Relaxed structures: Nb10Ge7

In Nb10Ge7, every Ge atom was replaced by Ga or Pb. Each began in the structure of Nb10Ge7, and the atoms and the lattice relaxed within its symmetry.

Nb10Ge7 (P-31m), relaxed in r2SCAN (our DFT code):
{"group": "P-31m", "cell": {"a": 7.805, "c": 5.393}, "sites": [["Ge", "1a", 0, 0, 0], ["Ge", "6k", 0, 0.3911, 0.7539], ["Nb", "2c", "1/3", "2/3", 0], ["Nb", "2d", "1/3", "2/3", 0.5], ["Nb", "6k", 0, 0.2628, 0.2712]]}

Nb10Ge7 (P-31m), relaxed in PBEsol (our DFT code):
{"group": "P-31m", "cell": {"a": 7.753, "c": 5.355}, "sites": [["Ge", "1a", 0, 0, 0], ["Ge", "6k", 0, 0.3908, 0.7545], ["Nb", "2c", "1/3", "2/3", 0], ["Nb", "2d", "1/3", "2/3", 0.5], ["Nb", "6k", 0, 0.2631, 0.2711]]}

Nb10Ge7 (P-31m), relaxed in r2SCAN+SOC (our DFT code):
{"group": "P-31m", "cell": {"a": 7.805, "c": 5.393}, "sites": [["Ge", "1a", 0, 0, 0], ["Ge", "6k", 0, 0.391, 0.7538], ["Nb", "2c", "1/3", "2/3", 0], ["Nb", "2d", "1/3", "2/3", 0.5], ["Nb", "6k", 0, 0.2628, 0.2713]]}

Nb10Ge7 (P-31m), relaxed in SCAN+rVV10 (VASP):
{"group": "P-31m", "cell": {"a": 7.753, "c": 5.36}, "sites": [["Ge", "1a", 0, 0, 0], ["Ge", "6k", 0, 0.3908, 0.7551], ["Nb", "2c", "1/3", "2/3", 0], ["Nb", "2d", "1/3", "2/3", 0.5], ["Nb", "6k", 0, 0.2627, 0.2711]]}

Nb10Ge7 (P-31m), relaxed in HSE06 (our DFT code):
{"group": "P-31m", "cell": {"a": 7.775, "c": 5.366}, "sites": [["Ge", "1a", 0, 0, 0], ["Ge", "6k", 0, 0.3913, 0.7543], ["Nb", "2c", "1/3", "2/3", 0], ["Nb", "2d", "1/3", "2/3", 0.5], ["Nb", "6k", 0, 0.2625, 0.2715]]}

Nb10Ga7 (P-31m), relaxed in PBEsol (our DFT code):
{"group": "P-31m", "cell": {"a": 7.769, "c": 5.366}, "sites": [["Ga", "1a", 0, 0, 0], ["Ga", "6k", 0, 0.3875, 0.7692], ["Nb", "2c", "1/3", "2/3", 0], ["Nb", "2d", "1/3", "2/3", 0.5], ["Nb", "6k", 0, 0.2645, 0.2856]]}

Nb10Ga7 (P-31m), relaxed in r2SCAN+SOC (our DFT code):
{"group": "P-31m", "cell": {"a": 7.822, "c": 5.409}, "sites": [["Ga", "1a", 0, 0, 0], ["Ga", "6k", 0, 0.3883, 0.7681], ["Nb", "2c", "1/3", "2/3", 0], ["Nb", "2d", "1/3", "2/3", 0.5], ["Nb", "6k", 0, 0.2637, 0.2846]]}

Nb10Pb7 (P-31m), relaxed in PBEsol (our DFT code):
{"group": "P-31m", "cell": {"a": 8.2, "c": 6.02}, "sites": [["Nb", "2c", "1/3", "2/3", 0], ["Nb", "2d", "1/3", "2/3", 0.5], ["Nb", "6k", 0, 0.2392, 0.3345], ["Pb", "1a", 0, 0, 0], ["Pb", "6k", 0, 0.4025, 0.7656]]}

Nb10Pb7 (P-31m), relaxed in r2SCAN+SOC (our DFT code):
{"group": "P-31m", "cell": {"a": 8.247, "c": 6.095}, "sites": [["Nb", "2c", "1/3", "2/3", 0], ["Nb", "2d", "1/3", "2/3", 0.5], ["Nb", "6k", 0, 0.2368, 0.3373], ["Pb", "1a", 0, 0, 0], ["Pb", "6k", 0, 0.4043, 0.764]]}

Nb10Pb7 (P-31m), relaxed in TM (VASP):
{"group": "P-31m", "cell": {"a": 8.246, "c": 5.975}, "sites": [["Nb", "2c", "1/3", "2/3", 0], ["Nb", "2d", "1/3", "2/3", 0.5], ["Nb", "6k", 0, 0.2427, 0.3298], ["Pb", "1a", 0, 0, 0], ["Pb", "6k", 0, 0.4001, 0.7674]]}

Nb10Pb7 (P-31m), relaxed in SCAN+rVV10 (VASP):
{"group": "P-31m", "cell": {"a": 8.212, "c": 6.011}, "sites": [["Nb", "2c", "1/3", "2/3", 0], ["Nb", "2d", "1/3", "2/3", 0.5], ["Nb", "6k", 0, 0.2387, 0.3341], ["Pb", "1a", 0, 0, 0], ["Pb", "6k", 0, 0.4029, 0.7643]]}

Nb10Pb7 (P-31m), relaxed in HSE06 (our DFT code):
{"group": "P-31m", "cell": {"a": 8.258, "c": 5.994}, "sites": [["Nb", "2c", "1/3", "2/3", 0], ["Nb", "2d", "1/3", "2/3", 0.5], ["Nb", "6k", 0, 0.2381, 0.335], ["Pb", "1a", 0, 0, 0], ["Pb", "6k", 0, 0.4031, 0.7654]]}
